Relaxed structures: PdAu2Cu5

The amount of Hg in PdAu2Cu5 was varied, by putting it in place of one Au atom (next to 12 Cu) in cells of 32 and 16 atoms. In each cell the atoms and the lattice relaxed.

Hg substituting for Au (next to 12 Cu) in PdAu2Cu5 (P4/mmm), 12.5% Hg, relaxed in PBE:
{"group": "I4/mmm", "cell": {"a": 7.833, "c": 14.647}, "sites": [["Au", "2b", 0, 0, 0.5], ["Au", "4c", 0, 0.5, 0], ["Au", "4d", 0, 0.5, 0.25], ["Au", "4e", 0, 0, 0.2491], ["Cu", "8h", 0.2474, 0.2474, 0.5], ["Cu", "16n", 0, 0.2494, 0.3766], ["Cu", "16n", 0, 0.253, 0.124], ["Hg", "2a", 0, 0, 0], ["Pd", "8f", 0.25, 0.25, 0.25]]}

Hg substituting for Au (next to 12 Cu) in PdAu2Cu5 (P4/mmm), 25% Hg, relaxed in PBE:
{"group": "I4/mmm", "cell": {"a": 5.56, "c": 14.636}, "sites": [["Au", "2b", 0, 0, 0.5], ["Au", "4e", 0, 0, 0.2466], ["Cu", "4c", 0, 0.5, 0], ["Cu", "16m", 0.2455, 0.2455, 0.3756], ["Hg", "2a", 0, 0, 0], ["Pd", "4d", 0, 0.5, 0.25]]}
